Relaxed structures: YNi5B2

In YNi5B2, one Y atom in 4 was replaced by Zr or Hf. All runs used one cell of 32 atoms, in which the atoms and the lattice relaxed.

YNi5B2 (Immm), relaxed in r2SCAN (our DFT code):
{"group": "Immm", "cell": {"a": 3.45, "b": 6.104, "c": 8.371}, "sites": [["B", "4j", 0, 0.5, 0.2376], ["Ni", "2d", 0, 0.5, 0], ["Ni", "8l", 0, 0.191, 0.3405], ["Y", "2a", 0, 0, 0]]}

YNi5B2 (Immm), relaxed in PBEsol (our DFT code):
{"group": "Immm", "cell": {"a": 3.425, "b": 6.088, "c": 8.339}, "sites": [["B", "4j", 0, 0.5, 0.238], ["Ni", "2d", 0, 0.5, 0], ["Ni", "8l", 0, 0.1915, 0.3414], ["Y", "2a", 0, 0, 0]]}

YNi5B2 (Immm), relaxed in vdW-DF3-opt1 (Quantum ESPRESSO):
{"group": "Immm", "cell": {"a": 3.429, "b": 6.068, "c": 8.335}, "sites": [["B", "4j", 0, 0.5, 0.2376], ["Ni", "2d", 0, 0.5, 0], ["Ni", "8l", 0, 0.1918, 0.3416], ["Y", "2a", 0, 0, 0]]}

YNi5B2 (Immm), relaxed in r2SCAN+SOC (our DFT code):
{"group": "Immm", "cell": {"a": 3.451, "b": 6.103, "c": 8.37}, "sites": [["B", "4j", 0, 0.5, 0.2376], ["Ni", "2d", 0, 0.5, 0], ["Ni", "8l", 0, 0.191, 0.3405], ["Y", "2a", 0, 0, 0]]}

YNi5B2 (Immm), relaxed in HSE06 (our DFT code):
{"group": "Immm", "cell": {"a": 3.493, "b": 6.034, "c": 8.358}, "sites": [["B", "4j", 0, 0.5, 0.2348], ["Ni", "2d", 0, 0.5, 0], ["Ni", "8l", 0, 0.1929, 0.3392], ["Y", "2a", 0, 0, 0]]}

Zr substituting for Y in YNi5B2 (Immm), 1 in 4, relaxed in r2SCAN (our DFT code):
{"group": "Fmmm", "cell": {"a": 6.87, "b": 12.201, "c": 16.586}, "sites": [["B", "16m", 0, 0.2485, 0.3806], ["B", "16n", 0.2453, 0, 0.1289], ["Ni", "8d", 0.25, 0, 0.25], ["Ni", "8h", 0, 0.2494, 0], ["Ni", "16m", 0, 0.0953, 0.1699], ["Ni", "16m", 0, 0.0954, 0.3302], ["Ni", "32p", 0.2462, 0.1537, 0.0777], ["Y", "4b", 0, 0, 0.5], ["Y", "8f", 0.25, 0.25, 0.25], ["Zr", "4a", 0, 0, 0]]}

Zr substituting for Y in YNi5B2 (Immm), 1 in 4, relaxed in PBEsol (our DFT code):
{"group": "Fmmm", "cell": {"a": 6.826, "b": 12.169, "c": 16.525}, "sites": [["B", "16m", 0, 0.2488, 0.3804], ["B", "16n", 0.2453, 0, 0.1288], ["Ni", "8d", 0.25, 0, 0.25], ["Ni", "8h", 0, 0.2496, 0], ["Ni", "16m", 0, 0.0955, 0.1704], ["Ni", "16m", 0, 0.0956, 0.3299], ["Ni", "32p", 0.2464, 0.1535, 0.0775], ["Y", "4b", 0, 0, 0.5], ["Y", "8f", 0.25, 0.25, 0.25], ["Zr", "4a", 0, 0, 0]]}

Zr substituting for Y in YNi5B2 (Immm), 1 in 4, relaxed in vdW-DF3-opt1 (Quantum ESPRESSO):
{"group": "Fmmm", "cell": {"a": 6.833, "b": 12.13, "c": 16.519}, "sites": [["B", "16m", 0, 0.2488, 0.3806], ["B", "16n", 0.2453, 0, 0.129], ["Ni", "8d", 0.25, 0, 0.25], ["Ni", "8h", 0, 0.2497, 0], ["Ni", "16m", 0, 0.0957, 0.1705], ["Ni", "16m", 0, 0.0958, 0.3298], ["Ni", "32p", 0.2462, 0.1533, 0.0773], ["Y", "4b", 0, 0, 0.5], ["Y", "8f", 0.25, 0.25, 0.25], ["Zr", "4a", 0, 0, 0]]}

Zr substituting for Y in YNi5B2 (Immm), 1 in 4, relaxed in r2SCAN+SOC (our DFT code):
{"group": "Fmmm", "cell": {"a": 6.871, "b": 12.199, "c": 16.585}, "sites": [["B", "16m", 0, 0.2484, 0.3806], ["B", "16n", 0.2453, 0, 0.1289], ["Ni", "8d", 0.25, 0, 0.25], ["Ni", "8h", 0, 0.2493, 0], ["Ni", "16m", 0, 0.0953, 0.1699], ["Ni", "16m", 0, 0.0954, 0.3302], ["Ni", "32p", 0.2462, 0.1537, 0.0777], ["Y", "4b", 0, 0, 0.5], ["Y", "8f", 0.25, 0.25, 0.25], ["Zr", "4a", 0, 0, 0]]}

Zr substituting for Y in YNi5B2 (Immm), 1 in 4, relaxed in HSE06 (our DFT code):
{"group": "Fmmm", "cell": {"a": 6.951, "b": 12.083, "c": 16.519}, "sites": [["B", "16m", 0, 0.2484, 0.3818], ["B", "16n", 0.2444, 0, 0.1299], ["Ni", "8d", 0.25, 0, 0.25], ["Ni", "8h", 0, 0.2489, 0], ["Ni", "16m", 0, 0.0961, 0.1694], ["Ni", "16m", 0, 0.0962, 0.3307], ["Ni", "32p", 0.2462, 0.153, 0.0784], ["Y", "4b", 0, 0, 0.5], ["Y", "8f", 0.25, 0.25, 0.25], ["Zr", "4a", 0, 0, 0]]}

Hf substituting for Y in YNi5B2 (Immm), 1 in 4, relaxed in r2SCAN (our DFT code):
{"group": "Fmmm", "cell": {"a": 6.86, "b": 12.196, "c": 16.571}, "sites": [["B", "16m", 0, 0.2479, 0.3805], ["B", "16n", 0.2444, 0, 0.1286], ["Hf", "4a", 0, 0, 0], ["Ni", "8d", 0.25, 0, 0.25], ["Ni", "8h", 0, 0.2492, 0], ["Ni", "16m", 0, 0.0953, 0.1698], ["Ni", "16m", 0, 0.0953, 0.3304], ["Ni", "32p", 0.2454, 0.1534, 0.0774], ["Y", "4b", 0, 0, 0.5], ["Y", "8f", 0.25, 0.25, 0.25]]}

Hf substituting for Y in YNi5B2 (Immm), 1 in 4, relaxed in PBEsol (our DFT code):
{"group": "Fmmm", "cell": {"a": 6.817, "b": 12.164, "c": 16.517}, "sites": [["B", "16m", 0, 0.2483, 0.3803], ["B", "16n", 0.2446, 0, 0.1285], ["Hf", "4a", 0, 0, 0], ["Ni", "8d", 0.25, 0, 0.25], ["Ni", "8h", 0, 0.2497, 0], ["Ni", "16m", 0, 0.0956, 0.3301], ["Ni", "16m", 0, 0.0956, 0.1704], ["Ni", "32p", 0.2456, 0.1533, 0.0772], ["Y", "4b", 0, 0, 0.5], ["Y", "8f", 0.25, 0.25, 0.25]]}

Hf substituting for Y in YNi5B2 (Immm), 1 in 4, relaxed in vdW-DF3-opt1 (Quantum ESPRESSO):
{"group": "Fmmm", "cell": {"a": 6.823, "b": 12.123, "c": 16.511}, "sites": [["B", "16m", 0, 0.2483, 0.3805], ["B", "16n", 0.2445, 0, 0.1287], ["Hf", "4a", 0, 0, 0], ["Ni", "8d", 0.25, 0, 0.25], ["Ni", "8h", 0, 0.2497, 0], ["Ni", "16m", 0, 0.0957, 0.1705], ["Ni", "16m", 0, 0.0957, 0.33], ["Ni", "32p", 0.2453, 0.153, 0.077], ["Y", "4b", 0, 0, 0.5], ["Y", "8f", 0.25, 0.25, 0.25]]}

Hf substituting for Y in YNi5B2 (Immm), 1 in 4, relaxed in r2SCAN+SOC (our DFT code):
{"group": "Fmmm", "cell": {"a": 6.861, "b": 12.193, "c": 16.57}, "sites": [["B", "16m", 0, 0.2478, 0.3805], ["B", "16n", 0.2444, 0, 0.1286], ["Hf", "4a", 0, 0, 0], ["Ni", "8d", 0.25, 0, 0.25], ["Ni", "8h", 0, 0.2491, 0], ["Ni", "16m", 0, 0.0953, 0.1698], ["Ni", "16m", 0, 0.0953, 0.3304], ["Ni", "32p", 0.2453, 0.1534, 0.0774], ["Y", "4b", 0, 0, 0.5], ["Y", "8f", 0.25, 0.25, 0.25]]}

Hf substituting for Y in YNi5B2 (Immm), 1 in 4, relaxed in HSE06 (our DFT code):
{"group": "Fmmm", "cell": {"a": 6.945, "b": 12.076, "c": 16.513}, "sites": [["B", "16m", 0, 0.2478, 0.3817], ["B", "16n", 0.2439, 0, 0.1297], ["Hf", "4a", 0, 0, 0], ["Ni", "8d", 0.25, 0, 0.25], ["Ni", "8h", 0, 0.2482, 0], ["Ni", "16m", 0, 0.0961, 0.1692], ["Ni", "16m", 0, 0.0962, 0.3307], ["Ni", "32p", 0.2459, 0.1527, 0.0781], ["Y", "4b", 0, 0, 0.5], ["Y", "8f", 0.25, 0.25, 0.25]]}
